Relaxed structures: LiAlO2

One point defect at a time was put into LiAlO2: Li vacancy; Al vacancy; Li interstitial. The perfect cell has 52 atoms. Its lattice was held, and the atoms relaxed.

A neutral Li vacancy in LiAlO2 (R-3m), 52-atom cell, spin-polarized, relaxed in PBEsol (VASP):
{"group": "R-3", "cell": {"a": 10.107, "c": 14.188}, "sites": [["Al", "3b", 0, 0, 0.5], ["Al", "18f", 0.0266, 0.5911, 0.1658], ["Al", "18f", 0.0507, 0.178, 0.8348], ["Li", "18f", 0.0357, 0.5916, 0.6662], ["Li", "18f", 0.0514, 0.1797, 0.333], ["O", "6c", 0, 0, 0.2388], ["O", "18f", 0.0242, 0.5885, 0.4273], ["O", "18f", 0.0253, 0.5893, 0.9056], ["O", "18f", 0.0514, 0.179, 0.572], ["O", "18f", 0.0521, 0.1835, 0.0975]]}

A neutral Al vacancy in LiAlO2 (R-3m), 52-atom cell, spin-polarized, relaxed in PBEsol (VASP):
{"group": "R-3", "cell": {"a": 10.107, "c": 14.188}, "sites": [["Al", "18f", 0.0283, 0.5899, 0.1659], ["Al", "18f", 0.051, 0.1795, 0.8316], ["Li", "3a", 0, 0, 0], ["Li", "18f", 0.0327, 0.5982, 0.6646], ["Li", "18f", 0.0497, 0.1729, 0.3396], ["O", "6c", 0, 0, 0.2404], ["O", "18f", 0.0248, 0.5885, 0.4278], ["O", "18f", 0.0256, 0.5906, 0.9063], ["O", "18f", 0.0511, 0.1782, 0.0956], ["O", "18f", 0.0551, 0.1926, 0.5747]]}

A neutral Li interstitial in LiAlO2 (R-3m), 52-atom cell, relaxed in PBEsol (VASP):
{"group": "R3", "cell": {"a": 10.107, "c": 14.188}, "sites": [["Al", "3a", 0, 0, 0.9753], ["Al", "9b", 0.0257, 0.5901, 0.6293], ["Al", "9b", 0.0514, 0.1791, 0.2963], ["Al", "9b", 0.1023, 0.3598, 0.6264], ["Al", "9b", 0.1799, 0.1287, 0.627], ["Li", "3a", 0, 0, 0.4616], ["Li", "3a", 0, 0, 0.819], ["Li", "9b", 0.0252, 0.5878, 0.1279], ["Li", "9b", 0.0649, 0.2272, 0.7896], ["Li", "9b", 0.113, 0.363, 0.1286], ["Li", "9b", 0.1754, 0.1307, 0.1322], ["O", "3a", 0, 0, 0.2236], ["O", "3a", 0, 0, 0.6962], ["O", "9b", 0.0244, 0.5881, 0.3669], ["O", "9b", 0.0258, 0.5907, 0.8896], ["O", "9b", 0.0515, 0.1809, 0.5546], ["O", "9b", 0.0519, 0.182, 0.0373], ["O", "9b", 0.1018, 0.3586, 0.367], ["O", "9b", 0.1045, 0.3616, 0.8901], ["O", "9b", 0.1748, 0.1249, 0.8903], ["O", "9b", 0.1794, 0.1289, 0.3682]]}
